Relaxed structures: LiNbO3

In LiNbO3, one Li atom in 8 was replaced by Mn, Cd or Pb. All runs used one cell of 40 atoms, in which the atoms and the lattice relaxed.

Mn substituting for Li in LiNbO3 (R3c), 1 in 8, spin-polarized, relaxed in PBE (VASP):
{"group": "R3", "cell": {"a": 10.421, "c": 14.016}, "sites": [["Li", "3a", 0, 0, 0.2169], ["Li", "9b", 0, 0.5012, 0.2211], ["Li", "9b", 0.0012, 0.502, 0.7201], ["Mn", "3a", 0, 0, 0.7179], ["Nb", "3a", 0, 0, 0.5058], ["Nb", "3a", 0, 0, 0.9983], ["Nb", "9b", 0.0078, 0.5012, 0.0039], ["Nb", "9b", 0.1693, 0.8303, 0.8354], ["O", "9b", 0.0234, 0.8531, 0.9359], ["O", "9b", 0.0237, 0.3523, 0.9357], ["O", "9b", 0.0253, 0.1705, 0.4337], ["O", "9b", 0.0258, 0.6692, 0.4346], ["O", "9b", 0.1466, 0.6718, 0.9343], ["O", "9b", 0.1478, 0.4772, 0.4365], ["O", "9b", 0.1611, 0.0182, 0.1026], ["O", "9b", 0.1641, 0.141, 0.6016]]}

Cd substituting for Li in LiNbO3 (R3c), 1 in 8, relaxed in PBE (VASP):
{"group": "R3", "cell": {"a": 10.52, "c": 13.992}, "sites": [["Cd", "3a", 0, 0, 0.738], ["Li", "3a", 0, 0, 0.2164], ["Li", "9b", 0.1643, 0.3341, 0.5546], ["Li", "9b", 0.1645, 0.3333, 0.0543], ["Nb", "3a", 0, 0, 0.5072], ["Nb", "3a", 0, 0, 0.9977], ["Nb", "9b", 0.0084, 0.5024, 0.0043], ["Nb", "9b", 0.17, 0.8261, 0.8364], ["O", "9b", 0.0006, 0.6914, 0.7659], ["O", "9b", 0.0252, 0.8566, 0.9305], ["O", "9b", 0.0279, 0.1683, 0.4342], ["O", "9b", 0.03, 0.3583, 0.9361], ["O", "9b", 0.1336, 0.4597, 0.4382], ["O", "9b", 0.1479, 0.6719, 0.9336], ["O", "9b", 0.16, 0.019, 0.0997], ["O", "9b", 0.1673, 0.1398, 0.6011]]}
